Relaxed structures: RuNiAgAl2

In RuNiAgAl2, every Ag atom was replaced by Co, Cu, Ir or Pt. Each began in the structure of RuNiAgAl2, and the atoms and the lattice relaxed within its symmetry.

RuNiCuAl2 (I4mm), held on the lattice of RuNiAgAl2, relaxed in PBE (VASP):
{"group": "I4mm", "cell": {"a": 3.151, "c": 14.406}, "sites": [["Al", "2a", 0, 0, 0.1887], ["Al", "2a", 0, 0, 0.8141], ["Cu", "2a", 0, 0, 0.9964], ["Ni", "2a", 0, 0, 0.394], ["Ru", "2a", 0, 0, 0.6068]]}
